Relaxed structures: CdYAsSe

In CdYAsSe, every Y atom was replaced by Al, Sc, Ga or Tl. Each began in the structure of CdYAsSe, and the atoms and the lattice relaxed within its symmetry.

CdYAsSe (R3m), relaxed in r2SCAN (our DFT code):
{"group": "R3m", "cell": {"a": 4.472, "c": 21.836}, "sites": [["As", "3a", 0, 0, 0.1205], ["Cd", "3a", 0, 0, 0.0012], ["Se", "3a", 0, 0, 0.624], ["Y", "3a", 0, 0, 0.4968]]}

CdYAsSe (R3m), relaxed in PBEsol (our DFT code):
{"group": "R3m", "cell": {"a": 4.418, "c": 21.718}, "sites": [["As", "3a", 0, 0, 0.1198], ["Cd", "3a", 0, 0, 0.0007], ["Se", "3a", 0, 0, 0.6245], ["Y", "3a", 0, 0, 0.4975]]}

CdYAsSe (R3m), relaxed in LDA (GPAW):
{"group": "R3m", "cell": {"a": 4.357, "c": 21.534}, "sites": [["As", "3a", 0, 0, 0.8808], ["Cd", "3a", 0, 0, 0.9995], ["Se", "3a", 0, 0, 0.3752], ["Y", "3a", 0, 0, 0.5021]]}

CdYAsSe (R3m), relaxed in TPSS (VASP):
{"group": "R3m", "cell": {"a": 4.501, "c": 21.935}, "sites": [["As", "3a", 0, 0, 0.8792], ["Cd", "3a", 0, 0, 0.9989], ["Se", "3a", 0, 0, 0.3763], ["Y", "3a", 0, 0, 0.5032]]}

CdYAsSe (R3m), relaxed in mBEEF (VASP):
{"group": "R3m", "cell": {"a": 4.507, "c": 21.812}, "sites": [["As", "3a", 0, 0, 0.1211], ["Cd", "3a", 0, 0, 0.0019], ["Se", "3a", 0, 0, 0.6233], ["Y", "3a", 0, 0, 0.4961]]}

CdAlAsSe (R3m), relaxed in TPSS (VASP):
{"group": "R3m", "cell": {"a": 4.149, "c": 20.881}, "sites": [["Al", "3a", 0, 0, 0.5032], ["As", "3a", 0, 0, 0.8712], ["Cd", "3a", 0, 0, 0.9967], ["Se", "3a", 0, 0, 0.3865]]}

CdAlAsSe (R3m), relaxed in mBEEF (VASP):
{"group": "R3m", "cell": {"a": 4.128, "c": 20.747}, "sites": [["Al", "3a", 0, 0, 0.503], ["As", "3a", 0, 0, 0.8713], ["Cd", "3a", 0, 0, 0.9967], ["Se", "3a", 0, 0, 0.3866]]}

CdScAsSe (R3m), relaxed in PBEsol (our DFT code):
{"group": "R3m", "cell": {"a": 4.296, "c": 20.886}, "sites": [["As", "3a", 0, 0, 0.1254], ["Cd", "3a", 0, 0, 0.0014], ["Sc", "3a", 0, 0, 0.496], ["Se", "3a", 0, 0, 0.6198]]}

CdScAsSe (R3m), relaxed in LDA (GPAW):
{"group": "R3m", "cell": {"a": 4.241, "c": 20.666}, "sites": [["As", "3a", 0, 0, 0.1251], ["Cd", "3a", 0, 0, 0.0012], ["Sc", "3a", 0, 0, 0.4962], ["Se", "3a", 0, 0, 0.6201]]}

CdScAsSe (R3m), relaxed in TPSS (VASP):
{"group": "R3m", "cell": {"a": 4.357, "c": 21.192}, "sites": [["As", "3a", 0, 0, 0.1257], ["Cd", "3a", 0, 0, 0.0018], ["Sc", "3a", 0, 0, 0.4958], ["Se", "3a", 0, 0, 0.6191]]}

CdGaAsSe (R3m), relaxed in LDA (GPAW):
{"group": "R3m", "cell": {"a": 4.071, "c": 20.46}, "sites": [["As", "3a", 0, 0, 0.1274], ["Cd", "3a", 0, 0, 0.0023], ["Ga", "3a", 0, 0, 0.4967], ["Se", "3a", 0, 0, 0.6161]]}

CdGaAsSe (R3m), relaxed in TPSS (VASP):
{"group": "R3m", "cell": {"a": 4.154, "c": 21.027}, "sites": [["As", "3a", 0, 0, 0.1281], ["Cd", "3a", 0, 0, 0.003], ["Ga", "3a", 0, 0, 0.4967], ["Se", "3a", 0, 0, 0.6147]]}

CdGaAsSe (R3m), relaxed in mBEEF (VASP):
{"group": "R3m", "cell": {"a": 4.138, "c": 20.974}, "sites": [["As", "3a", 0, 0, 0.8719], ["Cd", "3a", 0, 0, 0.9968], ["Ga", "3a", 0, 0, 0.5033], ["Se", "3a", 0, 0, 0.3855]]}

CdTlAsSe (R3m), relaxed in r2SCAN (our DFT code):
{"group": "R3m", "cell": {"a": 4.391, "c": 21.497}, "sites": [["As", "3a", 0, 0, 0.8771], ["Cd", "3a", 0, 0, 0.0004], ["Se", "3a", 0, 0, 0.3755], ["Tl", "3a", 0, 0, 0.5044]]}

CdTlAsSe (R3m), relaxed in PBEsol (our DFT code):
{"group": "R3m", "cell": {"a": 4.363, "c": 21.333}, "sites": [["As", "3a", 0, 0, 0.1225], ["Cd", "3a", 0, 0, 0.9994], ["Se", "3a", 0, 0, 0.6247], ["Tl", "3a", 0, 0, 0.4959]]}

CdTlAsSe (R3m), relaxed in LDA (GPAW):
{"group": "R3m", "cell": {"a": 4.306, "c": 21.05}, "sites": [["As", "3a", 0, 0, 0.1224], ["Cd", "3a", 0, 0, 0.9994], ["Se", "3a", 0, 0, 0.6248], ["Tl", "3a", 0, 0, 0.4959]]}

CdTlAsSe (R3m), relaxed in TPSS (VASP):
{"group": "R3m", "cell": {"a": 4.44, "c": 21.725}, "sites": [["As", "3a", 0, 0, 0.8773], ["Cd", "3a", 0, 0, 0.0004], ["Se", "3a", 0, 0, 0.3754], ["Tl", "3a", 0, 0, 0.5045]]}

CdTlAsSe (R3m), relaxed in mBEEF (VASP):
{"group": "R3m", "cell": {"a": 4.399, "c": 21.531}, "sites": [["As", "3a", 0, 0, 0.1235], ["Cd", "3a", 0, 0, 0.9999], ["Se", "3a", 0, 0, 0.6239], ["Tl", "3a", 0, 0, 0.4952]]}

CdScAsSe (R3m), held on the lattice of CdYAsSe, relaxed in r2SCAN (our DFT code):
{"group": "R3m", "cell": {"a": 4.472, "c": 21.837}, "sites": [["As", "3a", 0, 0, 0.1255], ["Cd", "3a", 0, 0, 0.0024], ["Sc", "3a", 0, 0, 0.4962], ["Se", "3a", 0, 0, 0.6184]]}

CdScAsSe (R3m), held on the lattice of CdYAsSe, relaxed in PBEsol (our DFT code):
{"group": "R3m", "cell": {"a": 4.418, "c": 21.717}, "sites": [["As", "3a", 0, 0, 0.1251], ["Cd", "3a", 0, 0, 0.0021], ["Sc", "3a", 0, 0, 0.4965], ["Se", "3a", 0, 0, 0.6187]]}

CdScAsSe (R3m), held on the lattice of CdYAsSe, relaxed in LDA (GPAW):
{"group": "R3m", "cell": {"a": 4.357, "c": 21.533}, "sites": [["As", "3a", 0, 0, 0.8754], ["Cd", "3a", 0, 0, 0.998], ["Sc", "3a", 0, 0, 0.5032], ["Se", "3a", 0, 0, 0.3809]]}

CdScAsSe (R3m), held on the lattice of CdYAsSe, relaxed in TPSS (VASP):
{"group": "R3m", "cell": {"a": 4.501, "c": 21.934}, "sites": [["As", "3a", 0, 0, 0.8741], ["Cd", "3a", 0, 0, 0.9976], ["Sc", "3a", 0, 0, 0.5038], ["Se", "3a", 0, 0, 0.382]]}

CdScAsSe (R3m), held on the lattice of CdYAsSe, relaxed in mBEEF (VASP):
{"group": "R3m", "cell": {"a": 4.507, "c": 21.81}, "sites": [["As", "3a", 0, 0, 0.1255], ["Cd", "3a", 0, 0, 0.0028], ["Sc", "3a", 0, 0, 0.4959], ["Se", "3a", 0, 0, 0.6183]]}
